Relaxed structures: TaPd6Te

One point defect at a time was put into TaPd6Te: Pd vacancy (next to 8 Pd and 4 Te); Pd vacancy (next to 8 Pd, 2 Ta and 2 Te). The perfect cell has 32 atoms. Its lattice was held, and the atoms relaxed.

TaPd6Te (P4/mmm), relaxed in r2SCAN:
{"group": "P4/mmm", "cell": {"a": 3.969, "c": 8.206}, "sites": [["Pd", "1c", 0.5, 0.5, 0], ["Pd", "1d", 0.5, 0.5, 0.5], ["Pd", "4i", 0, 0.5, 0.2279], ["Ta", "1a", 0, 0, 0], ["Te", "1b", 0, 0, 0.5]]}

TaPd6Te (P4/mmm), relaxed in PBEsol:
{"group": "P4/mmm", "cell": {"a": 3.945, "c": 8.089}, "sites": [["Pd", "1c", 0.5, 0.5, 0], ["Pd", "1d", 0.5, 0.5, 0.5], ["Pd", "4i", 0, 0.5, 0.2305], ["Ta", "1a", 0, 0, 0], ["Te", "1b", 0, 0, 0.5]]}

A neutral Pd vacancy (next to 8 Pd and 4 Te) in TaPd6Te (P4/mmm), 32-atom cell, relaxed in r2SCAN:
{"group": "I4/mmm", "cell": {"a": 7.938, "c": 16.412}, "sites": [["Pd", "2a", 0, 0, 0], ["Pd", "4c", 0, 0.5, 0], ["Pd", "4d", 0, 0.5, 0.25], ["Pd", "4e", 0, 0, 0.25], ["Pd", "16n", 0, 0.2492, 0.3646], ["Pd", "16n", 0, 0.2509, 0.1359], ["Ta", "8f", 0.25, 0.25, 0.25], ["Te", "8h", 0.2487, 0.2487, 0]]}

A neutral Pd vacancy (next to 8 Pd and 4 Te) in TaPd6Te (P4/mmm), 32-atom cell, relaxed in PBEsol:
{"group": "I4/mmm", "cell": {"a": 7.89, "c": 16.179}, "sites": [["Pd", "2a", 0, 0, 0], ["Pd", "4c", 0, 0.5, 0], ["Pd", "4d", 0, 0.5, 0.25], ["Pd", "4e", 0, 0, 0.2504], ["Pd", "16n", 0, 0.2499, 0.3661], ["Pd", "16n", 0, 0.2504, 0.1346], ["Ta", "8f", 0.25, 0.25, 0.25], ["Te", "8h", 0.2491, 0.2491, 0.5]]}

A neutral Pd vacancy (next to 8 Pd, 2 Ta and 2 Te) in TaPd6Te (P4/mmm), 32-atom cell, relaxed in r2SCAN:
{"group": "Imm2", "cell": {"a": 7.938, "b": 7.938, "c": 16.412}, "sites": [["Pd", "2a", 0, 0, 0.134], ["Pd", "2a", 0, 0, 0.6348], ["Pd", "2a", 0, 0, 0.8656], ["Pd", "2b", 0, 0.5, 0.1393], ["Pd", "2b", 0, 0.5, 0.3603], ["Pd", "2b", 0, 0.5, 0.6384], ["Pd", "2b", 0, 0.5, 0.863], ["Pd", "4d", 0, 0.2363, 0.2517], ["Pd", "4d", 0, 0.2463, 0.751], ["Pd", "4d", 0, 0.2529, 0.4997], ["Pd", "4d", 0, 0.2569, 0.0005], ["Pd", "8e", 0.2458, 0.2417, 0.3644], ["Pd", "8e", 0.2493, 0.252, 0.1365], ["Ta", "4c", 0.2492, 0, 0.7508], ["Ta", "4c", 0.2499, 0.5, 0.749], ["Te", "4c", 0.2433, 0, 0.4955], ["Te", "4c", 0.2491, 0, 0.9996]]}

A neutral Pd vacancy (next to 8 Pd, 2 Ta and 2 Te) in TaPd6Te (P4/mmm), 32-atom cell, relaxed in PBEsol:
{"group": "Imm2", "cell": {"a": 7.89, "b": 7.89, "c": 16.179}, "sites": [["Pd", "2a", 0, 0, 0.1334], ["Pd", "2a", 0, 0, 0.6337], ["Pd", "2a", 0, 0, 0.8668], ["Pd", "2b", 0, 0.5, 0.1366], ["Pd", "2b", 0, 0.5, 0.3624], ["Pd", "2b", 0, 0.5, 0.6373], ["Pd", "2b", 0, 0.5, 0.8644], ["Pd", "4d", 0, 0.2394, 0.2514], ["Pd", "4d", 0, 0.2467, 0.7511], ["Pd", "4d", 0, 0.2528, 0.5002], ["Pd", "4d", 0, 0.2562, 0.0002], ["Pd", "8e", 0.2461, 0.2429, 0.3657], ["Pd", "8e", 0.2496, 0.2515, 0.1352], ["Ta", "4c", 0.2496, 0, 0.2495], ["Ta", "4c", 0.2499, 0.5, 0.2507], ["Te", "4c", 0.2431, 0, 0.4956], ["Te", "4c", 0.2491, 0, 0.9997]]}
